Relaxed structures: HfZr2MoB8

One point defect at a time was put into HfZr2MoB8: B vacancy (site 1 of 2); Mo-on-Zr antisite (site 1 of 2). The perfect cell has 24 atoms. Its lattice was held, and the atoms relaxed.

A neutral B vacancy (site 1 of 2) in HfZr2MoB8 (Pmmm), 24-atom cell, relaxed in PBEsol (VASP):
23
Lattice="-3.1249 5.3979 0 -3.1249 -5.3979 0 3.1249 0 6.8206" pbc="T T T"
B -3.125 -1.784 1.618
B -4.688 0.886 1.644
B -1.562 0.886 1.644
B -3.125 1.786 1.622
B -3.125 -3.602 1.663
B -4.688 -0.895 1.657
B -1.562 -0.895 1.657
B -3.125 3.609 1.675
Zr -1.56 -2.693 3.419
Zr -3.125 0.002 3.409
Zr 0 0.002 3.431
Zr -1.565 2.705 3.419
B 0 -3.616 5.18
B 0 -1.783 5.172
B -1.571 -0.887 5.165
B 1.571 -0.887 5.165
B -1.592 0.863 5.214
B 1.592 0.863 5.214
B 0 3.666 5.183
Mo -3.125 0.003 6.802
Mo 0 0.008 6.781
Hf -1.543 2.685 6.793
Hf 1.543 2.685 6.793

A neutral Mo-on-Zr antisite (site 1 of 2) in HfZr2MoB8 (Pmmm), 24-atom cell, relaxed in PBEsol (VASP):
{"group": "Fmmm", "cell": {"a": 6.25, "b": 10.796, "c": 13.641}, "sites": [["B", "16m", 0, 0.1633, 0.1278], ["B", "16m", 0, 0.166, 0.3728], ["B", "32p", 0.247, 0.0818, 0.1273], ["Hf", "8f", 0.25, 0.25, 0.25], ["Mo", "4a", 0, 0, 0], ["Mo", "8i", 0, 0, 0.2551], ["Zr", "4b", 0, 0, 0.5], ["Zr", "8e", 0.25, 0.25, 0]]}
